Relaxed structures from a DFT study of Se on O's site in ZrO2 (P21/c)

They can include metastable forms and reference structures, such as a clean host or a free molecule. Learned potentials proposed many of the starting structures, and made any amorphous part.

A periodic cell (O95SeZr48, charge +4), relaxed in r2SCAN:
144
Lattice="-4.2916 10.4506 -5.2504 -4.2916 -10.4506 -5.2504 -6.8758 0 10.5295" pbc="T T T"
Zr -7.798 0.074 -9.08
O -9.138 1.287 -7.905
O -8.751 -1.337 -7.788
Se -6.37 2.526 -7.684
O -6.92 -4.331 -7.067
Zr -10.401 -0.248 -6.768
Zr -8.102 -2.819 -6.351
Zr -8.489 2.504 -6.198
O -6.501 3.583 -6.085
O -6.4 -1.588 -6.048
O -4.548 1.271 -5.458
O -4.499 -9.188 -5.353
O -4.557 -3.943 -5.357
O -4.505 6.519 -5.358
O -9.834 1.25 -5.299
O -9.204 -1.264 -5.156
O -7.305 1.562 -4.763
O -7.347 -3.472 -4.466
O -7.347 6.918 -4.455
Zr -5.655 -2.355 -4.155
Zr -5.62 2.797 -4.153
Zr -5.671 -7.607 -4.141
Zr -10.781 -2.387 -4.138
Zr -5.674 8.026 -4.147
Zr -8.568 -4.984 -3.745
Zr -3.524 -4.953 -3.719
Zr -8.552 0.197 -3.738
Zr -3.366 0.224 -3.733
Zr -8.55 5.448 -3.69
Zr -3.378 5.442 -3.715
O -6.866 4.238 -3.453
O -6.845 -6.078 -3.447
O -11.983 -0.87 -3.402
O -6.845 -0.907 -3.404
O -4.959 1.348 -2.784
O -10.141 -3.866 -2.728
O -4.998 -3.852 -2.731
O -10.101 1.339 -2.725
O -4.966 6.567 -2.746
O -4.595 -6.526 -2.474
O -9.633 -1.324 -2.512
O -4.486 -1.331 -2.524
O -9.662 3.882 -2.49
O -4.483 3.88 -2.533
O -2.61 -4.338 -1.856
O -7.694 0.976 -1.94
O -7.828 -4.306 -1.826
O -2.637 0.881 -1.831
O -7.773 6.097 -1.822
O -12.95 0.909 -1.728
Zr -6.167 -5.389 -1.502
Zr -11.212 -0.201 -1.53
Zr -6.046 -0.226 -1.526
Zr -6.036 5.011 -1.527
Zr -8.887 2.412 -1.156
Zr -8.995 -2.795 -1.08
Zr -3.828 -2.822 -1.105
Zr -3.821 2.4 -1.107
Zr -8.975 7.612 -1.085
O -7.255 -6.976 -0.789
O -7.279 -1.676 -0.775
O -2.101 -1.744 -0.814
O -7.211 3.514 -0.798
O -2.085 3.482 -0.799
O -7.248 8.695 -0.805
O -12.427 -1.678 -0.736
O -12.377 3.496 -0.704
O -10.476 1.286 -0.151
O -5.393 -3.956 -0.107
O -10.581 -3.914 -0.085
O -5.373 1.269 -0.123
O -10.545 6.485 -0.08
O -5.39 6.506 -0.121
O -10.08 -6.476 0.131
O -10.088 -1.251 0.127
O -4.904 -1.283 0.112
O -9.976 3.972 0.101
O -4.894 3.964 0.108
O -5.014 -6.479 0.188
O -8.214 -3.499 0.814
O -8.167 1.717 0.775
O -3.044 1.717 0.815
O -8.21 6.971 0.834
O -8.287 -8.704 0.861
O -13.388 -3.436 0.867
O -13.353 1.75 0.998
Zr -11.372 2.749 1.004
Zr -11.654 -2.386 1.131
Zr -6.471 -2.414 1.107
Zr -6.457 2.837 1.111
Zr -6.607 -7.629 1.195
Zr -9.428 -4.986 1.533
Zr -9.276 0.178 1.498
Zr -4.265 0.21 1.524
Zr -9.352 5.453 1.54
O -2.51 -0.877 1.813
O -7.666 4.337 1.838
O -7.725 -6.104 1.869
O -7.622 -0.916 1.865
O -12.868 -0.746 1.967
O -13.037 4.084 1.961
O -10.99 -3.887 2.54
O -5.83 -3.895 2.536
O -10.795 1.248 2.458
O -5.818 1.337 2.52
O -10.99 6.541 2.539
O -10.535 3.889 2.71
O -5.335 3.891 2.749
O -10.504 -6.574 2.779
O -10.448 -1.406 2.754
O -5.306 -1.36 2.753
O -10.508 9.092 2.762
O -3.494 0.883 3.445
O -8.647 -4.375 3.451
O -8.593 0.854 3.471
O -8.651 6.105 3.469
Zr -6.91 -5.431 3.749
Zr -6.897 5.019 3.745
Zr -12.085 -5.439 3.753
Zr -11.839 -0.316 3.767
Zr -6.883 -0.241 3.767
Zr -11.996 5.149 3.784
Zr -9.769 2.388 4.129
Zr -9.853 -8.008 4.172
Zr -9.787 -2.902 4.187
Zr -4.704 2.391 4.156
Zr -9.792 7.636 4.162
O -8.095 -1.771 4.477
O -8.107 3.506 4.453
O -6.271 1.265 5.162
O -10.941 -6.491 5.423
O -10.871 -1.295 5.384
O -5.77 -1.28 5.396
O -11.005 3.959 5.361
O -10.962 9.161 5.355
O -9.037 -3.62 6.082
O -9.106 1.76 6.068
Zr -7.346 -2.41 6.367
Zr -7.349 2.83 6.372
Zr -5.143 0.209 6.813
O -8.543 -0.891 7.081
O -8.541 4.353 7.088
O -6.702 1.348 7.796
Zr -7.806 -0.219 8.973

A periodic cell (O95SeZr48, charge -2), relaxed in r2SCAN:
144
Lattice="-4.2916 10.4506 -5.2504 -4.2916 -10.4506 -5.2504 -6.8758 0 10.5295" pbc="T T T"
Zr -7.692 0.236 -8.968
O -8.755 -1.381 -7.784
Se -6.297 1.801 -7.315
O -6.919 -4.358 -7.085
Zr -10.268 -0.197 -6.762
Zr -8.109 -2.848 -6.354
Zr -8.36 2.494 -6.219
O -6.385 -1.745 -6.045
O -6.669 3.957 -5.753
O -4.555 -9.174 -5.361
O -4.536 -3.978 -5.373
O -4.531 6.472 -5.381
O -4.429 1.191 -5.326
O -9.878 1.287 -5.268
O -9.17 -1.292 -5.143
O -7.337 6.941 -4.452
O -7.358 -3.492 -4.432
O -7.435 1.816 -4.385
Zr -10.78 -2.381 -4.156
Zr -5.68 2.871 -4.166
Zr -5.613 8.054 -4.15
Zr -5.623 -7.594 -4.139
Zr -5.637 -2.387 -4.142
Zr -8.555 0.23 -3.75
Zr -8.558 -4.999 -3.725
Zr -3.402 -4.992 -3.736
Zr -3.38 0.225 -3.726
Zr -8.507 5.443 -3.708
Zr -3.4 5.425 -3.749
O -6.807 -0.852 -3.455
O -6.847 -6.083 -3.443
O -11.972 -0.878 -3.442
O -6.876 4.269 -3.261
O -5.034 -9.079 -2.747
O -10.131 -3.868 -2.728
O -4.995 -3.855 -2.739
O -10.122 1.35 -2.709
O -4.974 1.358 -2.741
O -4.968 6.544 -2.748
O -4.557 -6.498 -2.488
O -9.643 -1.328 -2.51
O -4.483 -1.323 -2.509
O -9.657 3.884 -2.46
O -4.487 3.884 -2.525
O -2.605 -4.223 -1.91
O -12.899 0.92 -1.914
O -7.82 -4.33 -1.808
O -7.783 0.883 -1.809
O -2.629 0.881 -1.815
O -7.765 6.121 -1.798
Zr -6.109 -5.397 -1.514
Zr -11.219 -0.199 -1.527
Zr -6.06 -0.197 -1.526
Zr -6.048 4.994 -1.487
Zr -8.989 -2.803 -1.094
Zr -3.817 -2.814 -1.117
Zr -8.967 2.398 -1.088
Zr -3.82 2.391 -1.111
Zr -8.944 7.618 -1.085
O -7.257 -6.956 -0.821
O -12.419 -1.705 -0.785
O -7.241 -1.73 -0.818
O -2.098 -1.709 -0.798
O -2.089 3.49 -0.824
O -7.217 8.716 -0.809
O -7.252 3.511 -0.744
O -10.554 -3.941 -0.105
O -5.379 -3.928 -0.128
O -10.507 1.262 -0.128
O -5.387 1.275 -0.115
O -10.539 6.485 -0.101
O -5.395 6.493 -0.097
O -10.067 -6.476 0.112
O -10.072 -1.276 0.11
O -4.907 -1.255 0.117
O -4.9 3.955 0.116
O -5.055 -6.432 0.197
O -10.069 3.937 0.154
O -13.259 1.533 0.555
O -8.275 -8.676 0.818
O -13.373 -3.503 0.822
O -8.206 -3.487 0.813
O -8.164 1.715 0.811
O -3.07 1.752 0.81
O -8.214 6.955 0.831
Zr -11.654 -2.395 1.11
Zr -6.452 -2.412 1.102
Zr -11.668 2.778 1.127
Zr -6.473 2.832 1.121
Zr -6.548 -7.617 1.172
Zr -9.414 -4.994 1.528
Zr -9.32 0.194 1.497
Zr -4.215 0.217 1.536
Zr -9.425 5.424 1.552
O -7.608 -0.9 1.823
O -2.498 -0.883 1.813
O -7.674 4.345 1.837
O -12.832 4.404 1.792
O -7.712 -6.092 1.85
O -12.852 -0.93 1.913
O -10.99 -3.895 2.524
O -5.803 -3.898 2.51
O -10.73 1.294 2.466
O -5.8 1.334 2.515
O -10.969 6.585 2.524
O -10.504 -6.56 2.735
O -10.415 -1.39 2.722
O -5.297 -1.364 2.745
O -5.345 3.886 2.743
O -10.485 3.891 2.771
O -10.491 9.118 2.759
O -8.642 -4.353 3.442
O -3.477 0.873 3.445
O -8.564 0.854 3.473
O -8.644 6.107 3.461
Zr -12.07 -5.455 3.742
Zr -11.947 -0.352 3.748
Zr -6.883 -0.238 3.743
Zr -12.141 4.969 3.749
Zr -6.919 5.012 3.736
Zr -6.917 -5.455 3.768
Zr -9.835 -8.083 4.137
Zr -9.81 2.362 4.149
Zr -4.666 2.382 4.141
Zr -9.808 -2.864 4.169
Zr -9.848 7.612 4.161
O -8.082 -1.756 4.445
O -8.1 3.488 4.446
O -8.119 -6.946 4.464
O -6.256 1.261 5.143
O -10.906 -6.518 5.391
O -10.887 -1.329 5.408
O -5.765 -1.286 5.378
O -10.963 3.908 5.374
O -10.924 9.173 5.376
O -9.068 -3.495 6.053
O -9.035 1.732 6.094
Zr -7.347 -2.404 6.37
Zr -7.339 2.834 6.358
Zr -5.118 0.219 6.767
O -8.526 -0.886 7.089
O -8.544 4.343 7.068
O -6.69 1.341 7.781
Zr -7.773 -0.22 9.009

A periodic cell (O95SeZr48, charge -1, atomic moments summing to 0.7 μB), relaxed in r2SCAN:
144
Lattice="-4.2916 10.4506 -5.2504 -4.2916 -10.4506 -5.2504 -6.8758 0 10.5295" pbc="T T T"
Zr -7.681 0.226 -9.028
O -8.737 -1.331 -7.769
Se -6.332 1.753 -7.309
O -6.908 -4.334 -7.084
Zr -10.315 -0.207 -6.768
Zr -8.093 -2.82 -6.356
Zr -8.358 2.558 -6.212
O -6.382 -1.686 -6.039
O -6.663 3.952 -5.755
O -4.544 -9.176 -5.364
O -4.529 -3.972 -5.372
O -4.525 6.48 -5.378
O -4.417 1.19 -5.333
O -9.805 1.287 -5.301
O -9.178 -1.255 -5.142
O -7.325 6.943 -4.452
O -7.345 -3.475 -4.442
O -7.407 1.772 -4.426
Zr -5.669 2.873 -4.156
Zr -5.61 8.058 -4.15
Zr -5.626 -7.596 -4.133
Zr -10.779 -2.383 -4.15
Zr -5.625 -2.375 -4.139
Zr -8.549 -4.984 -3.734
Zr -3.395 -4.988 -3.736
Zr -8.551 0.232 -3.72
Zr -3.372 0.231 -3.725
Zr -3.391 5.435 -3.745
Zr -8.5 5.456 -3.699
O -6.836 -6.074 -3.447
O -11.963 -0.875 -3.445
O -6.812 -0.86 -3.432
O -6.876 4.259 -3.257
O -4.967 -9.094 -2.721
O -10.125 -3.863 -2.732
O -4.987 -3.847 -2.739
O -10.112 1.355 -2.718
O -4.967 1.366 -2.741
O -4.955 6.569 -2.745
O -4.555 -6.49 -2.485
O -9.641 -1.322 -2.505
O -4.479 -1.316 -2.51
O -9.654 3.889 -2.454
O -4.481 3.898 -2.52
O -2.599 -4.22 -1.909
O -12.89 0.935 -1.927
O -7.813 -4.317 -1.817
O -7.777 0.897 -1.807
O -2.621 0.889 -1.816
O -7.754 6.131 -1.801
Zr -6.114 -5.378 -1.514
Zr -11.219 -0.194 -1.523
Zr -6.053 -0.195 -1.52
Zr -6.04 5.004 -1.485
Zr -8.986 -2.796 -1.091
Zr -3.811 -2.808 -1.118
Zr -8.962 2.411 -1.08
Zr -3.813 2.4 -1.111
Zr -8.953 7.614 -1.085
O -7.244 -6.955 -0.824
O -12.417 -1.699 -0.788
O -7.241 -1.72 -0.808
O -2.092 -1.704 -0.795
O -2.085 3.495 -0.814
O -7.223 8.717 -0.81
O -7.25 3.529 -0.736
O -10.545 -3.941 -0.107
O -5.371 -3.92 -0.126
O -10.5 1.268 -0.132
O -5.377 1.284 -0.113
O -10.533 6.481 -0.098
O -5.38 6.515 -0.103
O -10.055 -6.478 0.113
O -10.067 -1.272 0.109
O -4.903 -1.251 0.116
O -4.895 3.967 0.116
O -5.05 -6.421 0.209
O -10.074 3.933 0.166
O -13.247 1.508 0.541
O -8.249 -8.693 0.798
O -13.363 -3.503 0.814
O -8.198 -3.49 0.811
O -8.157 1.722 0.813
O -3.057 1.749 0.815
O -8.209 6.953 0.831
Zr -11.644 -2.397 1.106
Zr -6.45 -2.408 1.104
Zr -11.67 2.772 1.136
Zr -6.468 2.843 1.122
Zr -6.552 -7.616 1.172
Zr -9.409 -4.992 1.527
Zr -9.309 0.198 1.49
Zr -4.226 0.221 1.528
Zr -9.419 5.422 1.555
O -7.599 -0.892 1.824
O -2.496 -0.878 1.817
O -7.672 4.345 1.844
O -12.839 4.378 1.814
O -7.709 -6.104 1.852
O -12.837 -0.934 1.909
O -10.981 -3.894 2.523
O -5.799 -3.895 2.515
O -10.733 1.285 2.467
O -5.793 1.342 2.516
O -10.965 6.579 2.525
O -10.501 -6.556 2.739
O -10.39 -1.396 2.718
O -5.29 -1.359 2.746
O -5.335 3.896 2.74
O -10.499 3.879 2.781
O -10.485 9.117 2.755
O -8.632 -4.357 3.437
O -3.476 0.877 3.441
O -8.56 0.858 3.472
O -8.638 6.105 3.459
Zr -12.067 -5.448 3.745
Zr -11.89 -0.36 3.748
Zr -6.879 -0.235 3.744
Zr -6.91 5.015 3.736
Zr -6.913 -5.459 3.772
Zr -12.132 4.983 3.757
Zr -9.831 -8.074 4.128
Zr -4.669 2.396 4.139
Zr -9.791 -2.873 4.169
Zr -9.795 2.364 4.152
Zr -9.838 7.608 4.155
O -8.07 -1.758 4.446
O -8.123 -6.943 4.477
O -8.093 3.494 4.451
O -6.245 1.266 5.143
O -10.908 -6.52 5.401
O -10.867 -1.332 5.409
O -5.758 -1.287 5.376
O -10.969 3.909 5.378
O -10.917 9.172 5.372
O -9.05 -3.51 6.049
O -9.029 1.738 6.096
Zr -7.338 -2.404 6.37
Zr -7.335 2.84 6.361
Zr -5.114 0.219 6.763
O -8.522 -0.887 7.087
O -8.542 4.348 7.076
O -6.684 1.343 7.778
Zr -7.773 -0.221 8.995

A periodic cell (O95SeZr48, charge +1, atomic moments summing to 0.8 μB), relaxed in r2SCAN:
144
Lattice="-4.2916 10.4506 -5.2504 -4.2916 -10.4506 -5.2504 -6.8758 0 10.5295" pbc="T T T"
Zr -7.692 0.169 -9.03
O -9.167 1.4 -7.981
O -8.745 -1.355 -7.767
O -6.976 -4.462 -7.025
Zr -10.347 -0.209 -6.75
Zr -8.066 -2.867 -6.358
Zr -8.307 2.634 -6.284
O -6.163 -1.995 -6.197
Se -7.167 0.357 -6.148
O -6.399 3.387 -6.13
O -4.528 -9.206 -5.364
O -4.456 1.245 -5.363
O -4.537 6.484 -5.366
O -4.491 -4.01 -5.345
O -9.798 1.323 -5.331
O -9.266 -1.305 -5.116
O -7.367 -3.454 -4.421
Zr -5.643 -7.611 -4.154
Zr -5.608 -2.419 -4.166
O -7.512 1.978 -4.242
Zr -10.797 -2.393 -4.135
Zr -5.64 2.833 -4.14
Zr -5.63 8.046 -4.145
Zr -8.567 -4.998 -3.74
Zr -3.385 -5.016 -3.721
Zr -8.552 0.204 -3.724
Zr -3.357 0.227 -3.712
Zr -3.391 5.42 -3.733
Zr -8.533 5.483 -3.696
O -6.828 -6.066 -3.462
O -6.8 -0.886 -3.453
O -6.757 4.446 -3.497
O -11.969 -0.865 -3.415
O -4.975 1.344 -2.752
O -10.137 -3.871 -2.727
O -4.97 -3.857 -2.736
O -10.138 1.34 -2.706
O -4.949 6.578 -2.735
O -4.542 -6.488 -2.517
O -9.635 -1.333 -2.504
O -4.463 -1.337 -2.526
O -9.621 3.879 -2.503
O -4.486 3.864 -2.529
O -2.663 -4.396 -1.769
O -7.833 -4.333 -1.809
O -7.809 0.82 -1.781
O -2.642 0.853 -1.798
O -7.792 6.091 -1.786
O -12.961 0.85 -1.747
Zr -6.133 -5.368 -1.526
Zr -11.212 -0.213 -1.498
Zr -6.053 -0.229 -1.527
Zr -6.047 5.014 -1.528
Zr -8.993 -2.8 -1.081
Zr -3.818 -2.814 -1.104
Zr -8.956 2.388 -1.11
Zr -3.823 2.39 -1.104
Zr -8.98 7.624 -1.082
O -7.241 -6.957 -0.814
O -12.397 -1.755 -0.777
O -7.234 -1.754 -0.814
O -2.061 -1.765 -0.832
O -12.38 3.446 -0.783
O -2.063 3.438 -0.838
O -7.215 3.466 -0.849
O -7.256 8.721 -0.819
O -10.559 -3.944 -0.09
O -5.399 -3.927 -0.107
O -10.535 1.273 -0.09
O -5.388 1.263 -0.114
O -10.547 6.479 -0.088
O -5.389 6.482 -0.115
O -10.052 -6.482 0.123
O -4.977 -6.418 0.138
O -10.067 -1.258 0.116
O -4.901 -1.261 0.11
O -10.051 3.943 0.131
O -4.9 3.954 0.104
O -8.224 -3.476 0.842
O -3.093 -3.427 0.847
O -3.069 1.75 0.828
O -8.202 1.761 0.827
O -8.234 6.966 0.834
O -8.26 -8.686 0.859
O -13.398 -3.459 0.883
O -13.392 1.74 0.938
Zr -6.529 -7.633 1.148
Zr -11.649 -2.408 1.124
Zr -6.478 -2.396 1.107
Zr -11.632 2.814 1.128
Zr -6.465 2.836 1.101
Zr -9.403 -5.01 1.539
Zr -9.342 0.222 1.493
Zr -4.245 0.216 1.532
Zr -9.399 5.428 1.539
O -7.674 -6.09 1.836
O -7.623 -0.839 1.795
O -2.472 -0.833 1.807
O -12.812 4.361 1.823
O -7.654 4.359 1.808
O -12.764 -0.802 1.883
O -10.984 -3.916 2.543
O -5.829 -3.879 2.535
O -10.949 1.299 2.538
O -5.817 1.35 2.521
O -10.979 6.544 2.543
O -10.349 -1.447 2.7
O -5.327 -1.344 2.748
O -5.332 3.888 2.739
O -10.486 -6.591 2.767
O -10.495 3.852 2.755
O -10.488 9.084 2.767
O -8.64 -4.413 3.48
O -8.668 0.825 3.476
O -3.489 0.877 3.456
O -8.654 6.074 3.478
Zr -11.714 -0.312 3.747
Zr -6.906 -0.226 3.747
Zr -12.079 4.993 3.745
Zr -6.902 5.014 3.736
Zr -12.064 -5.462 3.75
Zr -6.892 -5.469 3.755
Zr -9.838 -8.058 4.188
Zr -9.773 -2.913 4.186
Zr -9.792 2.409 4.179
Zr -4.68 2.399 4.156
Zr -9.83 7.598 4.171
O -8.059 -1.786 4.436
O -8.071 3.471 4.439
O -6.258 1.265 5.149
O -10.92 -6.521 5.404
O -10.821 -1.301 5.388
O -5.762 -1.269 5.387
O -10.95 3.95 5.371
O -10.912 9.181 5.388
O -9.06 -3.494 6.121
O -9.06 1.765 6.114
Zr -7.328 -2.407 6.379
Zr -7.323 2.828 6.378
Zr -5.118 0.212 6.803
O -8.501 -0.86 7.068
O -8.512 4.368 7.056
O -6.685 1.335 7.791
Zr -7.774 -0.226 8.991

A periodic cell (O95SeZr48, charge +3, atomic moments summing to 0.8 μB), relaxed in r2SCAN:
144
Lattice="-4.2916 10.4506 -5.2504 -4.2916 -10.4506 -5.2504 -6.8758 0 10.5295" pbc="T T T"
Zr -7.804 0.076 -9.062
O -9.174 1.292 -7.907
O -8.751 -1.34 -7.773
Se -6.307 2.232 -7.563
O -6.92 -4.332 -7.066
Zr -10.4 -0.252 -6.761
Zr -8.096 -2.824 -6.344
Zr -8.485 2.489 -6.207
O -6.483 3.473 -6.118
O -6.4 -1.601 -6.042
O -4.532 -3.955 -5.357
O -4.537 1.265 -5.42
O -4.515 6.508 -5.378
O -4.509 -9.195 -5.345
O -9.831 1.245 -5.292
O -9.203 -1.263 -5.141
O -7.346 1.615 -4.65
O -7.34 -3.47 -4.453
O -7.368 6.953 -4.431
Zr -5.669 8.017 -4.156
Zr -5.65 -7.599 -4.136
Zr -10.779 -2.379 -4.128
Zr -5.628 -2.375 -4.139
Zr -5.622 2.797 -4.131
Zr -8.558 -4.984 -3.737
Zr -3.402 -4.988 -3.722
Zr -8.55 0.196 -3.712
Zr -3.368 0.23 -3.726
Zr -3.389 5.439 -3.732
Zr -8.554 5.457 -3.687
O -6.845 4.282 -3.472
O -6.831 -6.073 -3.447
O -11.97 -0.854 -3.407
O -6.826 -0.897 -3.406
O -4.963 1.351 -2.762
O -10.127 -3.86 -2.725
O -4.971 -3.858 -2.725
O -10.108 1.353 -2.713
O -4.965 6.567 -2.748
O -4.564 -6.543 -2.482
O -9.637 -1.323 -2.494
O -4.475 -1.328 -2.518
O -9.655 3.892 -2.487
O -4.481 3.881 -2.525
O -7.733 0.934 -1.874
O -2.639 -4.382 -1.787
O -7.819 -4.316 -1.811
O -2.639 0.882 -1.816
O -7.778 6.096 -1.81
O -12.964 0.885 -1.728
Zr -6.134 -5.381 -1.517
Zr -11.212 -0.187 -1.503
Zr -6.048 -0.222 -1.517
Zr -6.04 5.014 -1.524
Zr -8.991 -2.795 -1.074
Zr -3.833 -2.826 -1.106
Zr -8.925 2.412 -1.125
Zr -3.814 2.406 -1.095
Zr -8.98 7.616 -1.083
O -7.228 -6.983 -0.801
O -2.093 -1.756 -0.83
O -7.261 -1.701 -0.783
O -12.367 3.45 -0.774
O -7.211 3.505 -0.812
O -2.072 3.487 -0.797
O -7.244 8.691 -0.803
O -12.422 -1.686 -0.742
O -5.4 -3.953 -0.098
O -10.575 -3.915 -0.083
O -10.505 1.304 -0.125
O -5.369 1.275 -0.114
O -10.545 6.499 -0.08
O -5.385 6.507 -0.117
O -10.065 -6.468 0.135
O -4.903 -1.274 0.115
O -10.084 -1.246 0.135
O -9.998 3.989 0.114
O -4.893 3.969 0.111
O -4.992 -6.474 0.18
O -8.224 -3.476 0.836
O -8.171 1.741 0.794
O -3.042 1.732 0.827
O -8.209 6.982 0.837
O -8.281 -8.681 0.874
O -13.39 -3.447 0.862
O -13.35 1.7 0.986
Zr -11.658 -2.381 1.131
Zr -6.474 -2.401 1.115
Zr -11.464 2.847 1.065
Zr -6.458 2.844 1.111
Zr -6.594 -7.614 1.197
Zr -9.426 -4.978 1.542
Zr -9.3 0.208 1.499
Zr -4.255 0.216 1.526
Zr -9.353 5.463 1.542
O -7.618 -0.885 1.846
O -2.498 -0.869 1.808
O -12.774 4.44 1.764
O -7.646 4.361 1.828
O -7.707 -6.072 1.853
O -12.872 -0.788 1.953
O -10.99 -3.876 2.541
O -5.834 -3.885 2.542
O -10.791 1.278 2.474
O -5.809 1.35 2.522
O -10.964 6.57 2.542
O -10.46 3.884 2.739
O -10.5 -6.569 2.779
O -10.458 -1.382 2.758
O -5.303 -1.352 2.753
O -5.325 3.896 2.753
O -10.502 9.107 2.765
O -8.661 -4.38 3.485
O -8.588 0.862 3.476
O -3.5 0.873 3.458
O -8.635 6.113 3.47
Zr -6.893 5.025 3.746
Zr -12.012 5.105 3.71
Zr -12.076 -5.43 3.76
Zr -6.916 -5.429 3.759
Zr -11.874 -0.306 3.769
Zr -6.878 -0.224 3.76
Zr -9.764 2.391 4.146
Zr -9.851 -8.017 4.169
Zr -9.791 -2.869 4.191
Zr -4.691 2.402 4.161
Zr -9.804 7.628 4.164
O -8.077 -1.758 4.457
O -8.091 3.506 4.457
O -6.262 1.276 5.165
O -10.912 -6.508 5.425
O -10.881 -1.282 5.388
O -5.757 -1.265 5.392
O -11.019 3.952 5.358
O -10.96 9.16 5.361
O -9.086 -3.467 6.121
O -9.098 1.77 6.087
Zr -7.339 -2.388 6.368
Zr -7.341 2.839 6.377
Zr -5.133 0.215 6.815
O -8.522 -0.85 7.071
O -8.539 4.362 7.085
O -6.698 1.358 7.801
Zr -7.803 -0.217 8.979

A periodic cell (O95SeZr48, charge +6), relaxed in r2SCAN:
144
Lattice="-4.2916 10.4506 -5.2504 -4.2916 -10.4506 -5.2504 -6.8758 0 10.5295" pbc="T T T"
Zr -7.815 0.021 -9.098
O -9.091 1.269 -7.895
O -8.762 -1.357 -7.806
Se -6.418 2.459 -7.841
O -6.921 -4.319 -7.069
Zr -10.405 -0.25 -6.788
Zr -8.129 -2.83 -6.349
Zr -8.48 2.46 -6.161
O -6.325 3.41 -6.218
O -6.428 -1.595 -6.024
O -4.496 -9.198 -5.373
O -4.546 -3.948 -5.362
O -4.493 6.509 -5.37
O -9.835 1.242 -5.289
O -4.512 1.215 -5.343
O -9.208 -1.268 -5.164
O -7.299 1.552 -4.744
O -7.349 -3.487 -4.467
O -7.347 6.912 -4.478
Zr -5.652 -7.624 -4.162
Zr -5.685 8.012 -4.163
Zr -10.769 -2.382 -4.142
Zr -5.657 -2.385 -4.134
Zr -5.601 2.768 -4.142
Zr -3.496 -4.966 -3.754
Zr -8.547 -5 -3.749
Zr -8.554 0.165 -3.724
Zr -3.365 0.218 -3.724
Zr -8.534 5.433 -3.707
Zr -3.369 5.461 -3.714
O -6.79 -6.079 -3.454
O -6.848 4.242 -3.517
O -11.983 -0.858 -3.403
O -6.835 -0.914 -3.404
O -4.97 6.561 -2.751
O -10.112 -3.866 -2.737
O -4.96 -3.885 -2.746
O -10.102 1.345 -2.701
O -4.961 1.348 -2.75
O -4.489 -6.593 -2.499
O -9.637 -1.321 -2.521
O -4.479 -1.349 -2.527
O -9.658 3.889 -2.538
O -4.473 3.879 -2.545
O -2.592 -4.408 -1.874
O -7.695 0.952 -1.937
O -7.799 -4.327 -1.822
O -2.634 0.874 -1.832
O -7.77 6.094 -1.838
O -12.933 0.955 -1.741
Zr -6.139 -5.416 -1.527
Zr -11.226 -0.191 -1.542
Zr -6.023 -0.228 -1.527
Zr -6.024 5.019 -1.546
Zr -8.851 2.421 -1.191
Zr -8.978 -2.803 -1.1
Zr -3.809 -2.843 -1.123
Zr -3.816 2.403 -1.105
Zr -8.962 7.637 -1.109
O -7.229 -6.998 -0.812
O -2.092 -1.773 -0.847
O -7.269 -1.674 -0.788
O -7.179 3.494 -0.849
O -2.064 3.478 -0.81
O -7.242 8.706 -0.813
O -12.453 -1.632 -0.725
O -5.389 -3.97 -0.124
O -10.579 -3.896 -0.095
O -10.516 1.296 -0.055
O -5.368 1.262 -0.108
O -10.532 6.53 -0.114
O -5.393 6.499 -0.124
O -9.91 4.049 0.01
O -10.068 -6.457 0.108
O -10.087 -1.254 0.097
O -4.885 -1.298 0.102
O -4.883 3.962 0.098
O -4.986 -6.5 0.152
O -8.181 1.734 0.743
O -8.311 -8.685 0.85
O -8.209 -3.469 0.797
O -3.034 1.72 0.816
Zr -11.323 2.914 0.822
O -8.208 7.018 0.815
O -13.388 -3.412 0.862
O -13.386 1.785 0.96
Zr -11.665 -2.358 1.123
Zr -6.444 -2.428 1.066
Zr -6.454 2.846 1.095
Zr -6.616 -7.627 1.184
Zr -9.221 0.126 1.431
Zr -9.43 -4.954 1.511
Zr -4.271 0.216 1.52
Zr -9.314 5.495 1.53
O -7.713 -6.069 1.825
O -7.604 -0.865 1.806
O -2.516 -0.879 1.796
O -7.639 4.368 1.808
O -12.938 3.998 1.941
O -12.892 -0.72 1.987
O -5.806 -3.871 2.505
O -10.983 -3.835 2.539
O -5.861 1.348 2.52
O -10.981 6.56 2.521
O -10.47 3.931 2.644
O -10.501 -1.293 2.729
O -5.319 3.891 2.733
O -10.495 9.104 2.736
O -10.493 -6.547 2.76
O -5.36 -1.329 2.753
O -11.684 1.726 2.75
O -8.924 0.893 3.33
O -8.624 -4.309 3.403
O -3.505 0.879 3.432
O -8.624 6.136 3.452
Zr -12.088 -5.427 3.746
Zr -6.881 -5.346 3.666
Zr -6.875 5.04 3.727
Zr -6.918 -0.205 3.755
Zr -11.963 5.155 3.762
Zr -11.916 -0.341 3.855
Zr -9.884 -8.006 4.131
Zr -4.703 2.401 4.138
Zr -9.79 7.647 4.15
Zr -9.799 -2.872 4.17
Zr -9.797 2.5 4.237
O -8.105 3.526 4.449
O -8.088 -6.869 4.503
O -8.136 -1.695 4.45
O -6.315 1.285 5.129
O -10.981 9.143 5.331
O -10.912 -6.493 5.4
O -10.886 -1.331 5.394
O -5.788 -1.24 5.354
O -10.985 3.966 5.362
O -9.016 -3.63 6.046
O -9.076 1.775 6.075
Zr -7.335 -2.397 6.338
Zr -7.325 2.856 6.37
Zr -5.145 0.214 6.795
O -8.534 -0.889 7.061
O -8.528 4.377 7.076
O -6.691 1.364 7.786
Zr -7.811 -0.228 8.955
